Monoclinic IrRhPd2 from first principles

The starting structure is that of RhPt (R-3m), with Pt replaced by Pd and half of the Rh replaced by Ir in one ordered arrangement.

How was it computed?
We optimised the atoms and lattice with plane-wave PBEsol in VASP, keeping the symmetry. For comparison we relaxed it with the machine-learned potential MACE-MPA-0.

Computing times, on virtual CPUs of a shared server
Method | k-points | One run
PBEsol (VASP) | 14×14×8 | 4.1 min on 2 CPUs
MACE-MPA-0 | n/a | under 1 s on 1 CPU
One run is the wall time to compute the 4-atom cell from scratch, at fixed geometry with those k-points, plus any analysis of its bands, orbitals and charges, which differs between methods.

The density of states is a broadened average over interpolated bands, and can be 20% or more from the value at the Fermi level itself. The Fermi velocity is from interpolated bands, which at times puts it 10 to 20% too low. The k-mesh alone can make changes of about 3% in the density of states, so its trend here is hardly resolved.

Where are the atoms?
The crystal is monoclinic, C2/m (No. 12), with a = 8.983 Å, b = 2.713 Å, c = 4.699 Å, β = 100.0°. Its sites are Rh 2b (0, 1/2, 0); Pd 4i (0.252, 0, 0.251); Ir 2c (0, 0, 1/2).

What is known of its stability?
At 0 K, MACE-MPA-0 finds no imaginary vibration in a supercell of 32 atoms. In PBEsol it is unstable against its elements.

What does the calculation predict?
Property | PBEsol | MACE-MPA-0
Formation energy (eV/atom) | 0.092 | 0.103
Volume per atom (Å³) | 14.10 | 14.68
Bulk modulus (GPa) | n/a | 238
Density of states at E_F (states/eV per atom) | 1.46 | n/a
Mean Fermi velocity (10⁵ m/s) | 3.4 | n/a

It has no band gap in PBEsol, and the states at the Fermi level are mainly Pd d, Ir d and Rh d.